Relaxed structures: Si3Ge3N8

One point defect at a time was put into Si3Ge3N8: Ge vacancy (site 2 of 3); Si vacancy (site 2 of 3); Si vacancy (site 3 of 3). The perfect cell has 28 atoms. Its lattice was held, and the atoms relaxed.

A neutral Ge vacancy (site 2 of 3) in Si3Ge3N8 (Pm), 28-atom cell, spin-polarized, relaxed in PBE (VASP):
27
Lattice="0 6.0286 0 -7.8665 0 0 -3.9151 0 6.8574" pbc="T T T"
N -5.131 2.261 0.174
N -5.284 5.275 0.222
Ge -5.346 0.775 1.205
Ge -5.346 3.747 1.205
Si -2.275 0.754 1.621
Si -2.275 3.767 1.621
N -1.438 2.261 2.031
N -1.44 5.275 2.06
N -6.911 0.753 2.245
N -6.911 3.768 2.245
N -3.859 0.752 2.345
N -3.859 3.77 2.345
Si -7.704 2.261 2.726
Si -7.686 5.275 2.729
Si -4.127 0.771 4.061
Si -4.127 3.75 4.061
N -7.82 2.261 4.454
N -4.963 2.261 4.517
N -7.843 5.275 4.481
N -4.954 5.275 4.503
N -10.509 0.725 4.911
N -10.509 3.797 4.911
Ge -9.525 5.275 5.268
Ge -6.455 2.261 5.684
Ge -6.403 5.275 5.679
N -6.354 0.748 6.734
N -6.354 3.773 6.734

A neutral Si vacancy (site 2 of 3) in Si3Ge3N8 (Pm), 28-atom cell, spin-polarized, relaxed in PBE (VASP):
27
Lattice="0 6.0286 0 -7.8665 0 0 -3.9151 0 6.8574" pbc="T T T"
N -5.361 2.248 0.232
N -5.361 5.288 0.232
Ge -5.354 3.768 1.233
Ge -5.331 0.754 1.296
Si -2.174 0.754 1.57
Si -2.226 3.768 1.606
N -1.388 2.265 2.06
N -1.388 5.27 2.06
N -6.875 0.754 2.326
N -3.764 0.754 2.276
N -6.885 3.768 2.297
N -3.83 3.768 2.301
Si -7.651 2.262 2.806
Si -7.651 5.274 2.806
Si -4.105 3.768 4.018
N -5.049 2.42 4.434
N -5.049 5.116 4.434
N -7.876 2.258 4.527
N -7.876 5.278 4.527
N -10.442 3.768 4.801
N -10.603 0.754 4.886
Ge -9.574 2.226 5.254
Ge -9.574 5.309 5.254
Ge -6.389 2.276 5.648
Ge -6.389 5.26 5.648
N -6.241 0.754 6.685
N -6.381 3.768 6.751
